Cubic CsKHgTe from first principles

The starting structure is a calculated one from the Alexandria database (agm001347734).

HSE06: hybrid DFT (VASP), gave the structure
r2SCAN: meta-GGA DFT (VASP), relaxed for itself
PET-OMat-S: machine-learned potential, relaxed for itself
mBJ: DFT with a model potential (VASP), at the HSE06 geometry

Computing times, on virtual CPUs of a shared Intel Xeon server
Method | k-points | One run
HSE06 (VASP) | 4×4×4 | 9 min on 2 CPUs
r2SCAN (VASP) | 6×6×6 | 1.7 min on 1 CPU
mBJ (VASP) | 6×6×6 | 85 s on 1 CPU
MS-B86bl (VASP) | 6×6×6 | 90 s on 1 CPU
DSH (VASP) | 4×4×4 | 3.4 min on 6 CPUs
PET-OMat-S | n/a | under 1 s on 1 CPU
One run is the wall time to compute the 4-atom cell from scratch, at fixed geometry with those k-points, plus any analysis of its bands, orbitals and charges, which differs between methods. One run of DSH (VASP) leaves out the run for its permittivity. Semilocal runs correct the energies, forces and stresses of HSE06 (VASP) for a coarse k-mesh, and a single run's time leaves them out.

Spin-orbit coupling is left out of the properties listed below, though the crystal holds Hg and Te.

data_CsKHgTe
_symmetry_space_group_name_H-M 'F-43m'
_symmetry_Int_Tables_number 216
_cell_length_a 8.764
_cell_length_b 8.764
_cell_length_c 8.764
_cell_angle_alpha 90
_cell_angle_beta 90
_cell_angle_gamma 90
loop_
_atom_site_label
_atom_site_fract_x
_atom_site_fract_y
_atom_site_fract_z
K1 0 0 0.5
Te1 0.25 0.25 0.75
Cs1 0 0 0
Hg1 0.25 0.25 0.25

Property | Method and value
Band gap (eV) | HSE06 gives 2.58, r2SCAN gives 2.27, mBJ gives 2.69
Formation energy (eV/atom) | HSE06 gives −0.822, r2SCAN gives −0.898, PET-OMat-S gives −0.764
Volume per atom (Å³) | HSE06 gives 42.07, r2SCAN gives 41.16, PET-OMat-S gives 42.63
Bulk modulus (GPa) | PET-OMat-S gives 12
Harmonic-mean electron mass (m_e) | r2SCAN gives 0.365, mBJ gives 0.421
Harmonic-mean hole mass (m_e) | r2SCAN gives 0.90, mBJ gives 1.04
Shear modulus (GPa) | PET-OMat-S gives 5
Debye temperature from elasticity (K) | PET-OMat-S gives 100
Highest TO phonon at Γ (cm⁻¹) | r2SCAN gives 84, PET-OMat-S gives 81

In HSE06 the gap is indirect; the valence edge is mainly Te p.

At 0 K, PBEsol in the program VASP finds no imaginary vibration at the zone centre.